Relaxed structures: Ti3Zr2N5

In Ti3Zr2N5, every Ti atom was replaced by Nb, Mo or Ru. Each began in the structure of Ti3Zr2N5, and the atoms and the lattice relaxed within its symmetry.

Nb3Zr2N5 (R-3m), unstable to distortion according to a learned potential, relaxed in LDA (VASP):
{"group": "R-3m", "cell": {"a": 3.134, "c": 38.149}, "sites": [["N", "3b", 0, 0, 0.5], ["N", "6c", 0, 0, 0.102], ["N", "6c", 0, 0, 0.3005], ["Nb", "3a", 0, 0, 0], ["Nb", "6c", 0, 0, 0.1989], ["Zr", "6c", 0, 0, 0.4005]]}

Mo3Zr2N5 (R-3m), unstable to distortion according to a learned potential, relaxed in LDA (VASP):
{"group": "R-3m", "cell": {"a": 3.112, "c": 37.33}, "sites": [["Mo", "3a", 0, 0, 0], ["Mo", "6c", 0, 0, 0.201], ["N", "3b", 0, 0, 0.5], ["N", "6c", 0, 0, 0.1021], ["N", "6c", 0, 0, 0.3003], ["Zr", "6c", 0, 0, 0.401]]}

Mo3Zr2N5 (R-3m), held on the lattice of Ti3Zr2N5, relaxed in LDA (VASP):
{"group": "R-3m", "cell": {"a": 3.062, "c": 37.399}, "sites": [["Mo", "3a", 0, 0, 0], ["Mo", "6c", 0, 0, 0.201], ["N", "3b", 0, 0, 0.5], ["N", "6c", 0, 0, 0.102], ["N", "6c", 0, 0, 0.3004], ["Zr", "6c", 0, 0, 0.4009]]}
